Relaxed structures: Ba2HfTiS6

In Ba2HfTiS6, a fraction x of the Ti atoms was replaced by Zr. Every composition used one cell of 20 atoms with 2 of these sites, and the atoms and the lattice relaxed.

Ba2HfTiS6 (P4mm), relaxed in PBEsol (Quantum ESPRESSO):
{"group": "P4mm", "cell": {"a": 6.841, "c": 4.924}, "sites": [["Ba", "2c", 0, 0.5, 0.9945], ["Hf", "1a", 0, 0, 0.4934], ["S", "1a", 0, 0, 0.989], ["S", "1b", 0.5, 0.5, 0.997], ["S", "4d", 0.2562, 0.2562, 0.4824], ["Ti", "1b", 0.5, 0.5, 0.5443]]}

Ba2HfTiS6 (P4mm), relaxed in LDA (VASP):
{"group": "P4mm", "cell": {"a": 6.774, "c": 4.869}, "sites": [["Ba", "2c", 0, 0.5, 0.0064], ["Hf", "1b", 0.5, 0.5, 0.5067], ["S", "1a", 0, 0, 0.0004], ["S", "1b", 0.5, 0.5, 0.011], ["S", "4d", 0.2441, 0.2441, 0.5173], ["Ti", "1a", 0, 0, 0.4575]]}

Ba2HfTiS6 (P4mm), relaxed in r2SCAN (GPAW):
{"group": "P4mm", "cell": {"a": 6.918, "c": 4.993}, "sites": [["Ba", "2c", 0, 0.5, 0.004], ["Hf", "1b", 0.5, 0.5, 0.5049], ["S", "1a", 0, 0, 0.0098], ["S", "1b", 0.5, 0.5, 0.0107], ["S", "4d", 0.2444, 0.2444, 0.5174], ["Ti", "1a", 0, 0, 0.4549]]}

Ba2HfTiS6 (P4mm), relaxed in TM (VASP):
{"group": "P4mm", "cell": {"a": 6.876, "c": 4.935}, "sites": [["Ba", "2c", 0, 0.5, 0.0081], ["Hf", "1b", 0.5, 0.5, 0.5054], ["S", "1a", 0, 0, 0.0033], ["S", "1b", 0.5, 0.5, 0.0102], ["S", "4d", 0.2447, 0.2447, 0.5161], ["Ti", "1a", 0, 0, 0.4583]]}

Ba4Hf2ZrTiS12 (I4mm), unstable to distortion according to a learned potential, relaxed in LDA (VASP):
{"group": "I4mm", "cell": {"a": 9.725, "c": 9.759}, "sites": [["Ba", "8c", 0.2498, 0.2498, 0.2525], ["Hf", "4b", 0, 0.5, 0.0019], ["S", "2a", 0, 0, 0.2468], ["S", "2a", 0, 0, 0.7597], ["S", "4b", 0, 0.5, 0.2485], ["S", "8d", 0, 0.245, 0.9966], ["S", "8d", 0, 0.2506, 0.4915], ["Ti", "2a", 0, 0, 0.0155], ["Zr", "2a", 0, 0, 0.5147]]}

Ba4Hf2ZrTiS12 (I4mm), unstable to distortion according to a learned potential, relaxed in r2SCAN (GPAW):
{"group": "I4mm", "cell": {"a": 9.921, "c": 9.965}, "sites": [["Ba", "8c", 0.2495, 0.2495, 0.7482], ["Hf", "4b", 0, 0.5, 0.4989], ["S", "2a", 0, 0, 0.2553], ["S", "2a", 0, 0, 0.7436], ["S", "4b", 0, 0.5, 0.2518], ["S", "8d", 0, 0.2453, 0.503], ["S", "8d", 0, 0.2505, 0.0062], ["Ti", "2a", 0, 0, 0.4842], ["Zr", "2a", 0, 0, 0.9857]]}

Ba4Hf2ZrTiS12 (I4mm), unstable to distortion according to a learned potential, relaxed in TM (VASP):
{"group": "I4mm", "cell": {"a": 9.856, "c": 9.885}, "sites": [["Ba", "8c", 0.2499, 0.2499, 0.2557], ["Hf", "4b", 0, 0.5, 0.0045], ["S", "2a", 0, 0, 0.2595], ["S", "2a", 0, 0, 0.7472], ["S", "4b", 0, 0.5, 0.2572], ["S", "8d", 0, 0.2455, 0.5084], ["S", "8d", 0, 0.2509, 0.0118], ["Ti", "2a", 0, 0, 0.4907], ["Zr", "2a", 0, 0, 0.9913]]}

Ba2HfZrS6 (P4mm), relaxed in PBEsol (Quantum ESPRESSO):
{"group": "P4mm", "cell": {"a": 7.023, "c": 4.966}, "sites": [["Ba", "2c", 0, 0.5, 0.0032], ["Hf", "1b", 0.5, 0.5, 0.5043], ["S", "1a", 0, 0, 0.0054], ["S", "1b", 0.5, 0.5, 0.0061], ["S", "4d", 0.2507, 0.2507, 0.5082], ["Zr", "1a", 0, 0, 0.5028]]}

Ba2HfZrS6 (P4mm), relaxed in LDA (VASP):
{"group": "P4mm", "cell": {"a": 6.958, "c": 4.928}, "sites": [["Ba", "2c", 0, 0.5, 0.0033], ["Hf", "1a", 0, 0, 0.5022], ["S", "1a", 0, 0, 0.9944], ["S", "1b", 0.5, 0.5, 0.9955], ["S", "4d", 0.2488, 0.2488, 0.4851], ["Zr", "1b", 0.5, 0.5, 0.5031]]}

Ba2HfZrS6 (P4mm), relaxed in r2SCAN (GPAW):
{"group": "P4mm", "cell": {"a": 7.092, "c": 5.015}, "sites": [["Ba", "2c", 0, 0.5, 0.0058], ["Hf", "1b", 0.5, 0.5, 0.5059], ["S", "1a", 0, 0, 0.0058], ["S", "1b", 0.5, 0.5, 0.0058], ["S", "4d", 0.251, 0.251, 0.5057], ["Zr", "1a", 0, 0, 0.5058]]}

Ba2HfZrS6 (P4mm), relaxed in TM (VASP):
{"group": "P4mm", "cell": {"a": 7.048, "c": 4.985}, "sites": [["Ba", "2c", 0, 0.5, 0.0057], ["Hf", "1b", 0.5, 0.5, 0.5052], ["S", "1a", 0, 0, 0.0056], ["S", "1b", 0.5, 0.5, 0.0057], ["S", "4d", 0.2513, 0.2513, 0.5062], ["Zr", "1a", 0, 0, 0.505]]}
